Relaxed structures: Mo2Mn2FeCoGa2

In Mo2Mn2FeCoGa2, every Mn atom was replaced by V, Cr or Re. Each began in the structure of Mo2Mn2FeCoGa2, and the atoms and the lattice relaxed within its symmetry.

Mo2Mn2FeCoGa2 (P-4m2), relaxed in PBEsol (Quantum ESPRESSO):
{"group": "P-4m2", "cell": {"a": 4.092, "c": 5.824}, "sites": [["Co", "1b", 0.5, 0.5, 0], ["Fe", "1d", 0, 0, 0.5], ["Ga", "2g", 0, 0.5, 0.7536], ["Mn", "1a", 0, 0, 0], ["Mn", "1c", 0.5, 0.5, 0.5], ["Mo", "2g", 0, 0.5, 0.2548]]}

Mo2V2FeCoGa2 (P-4m2), held on the lattice of Mo2Mn2FeCoGa2, spin-polarized, relaxed in PBEsol (Quantum ESPRESSO):
{"group": "P-4m2", "cell": {"a": 4.092, "c": 5.824}, "sites": [["Co", "1b", 0.5, 0.5, 0], ["Fe", "1d", 0, 0, 0.5], ["Ga", "2g", 0, 0.5, 0.7523], ["Mo", "2g", 0, 0.5, 0.2566], ["V", "1a", 0, 0, 0], ["V", "1c", 0.5, 0.5, 0.5]]}
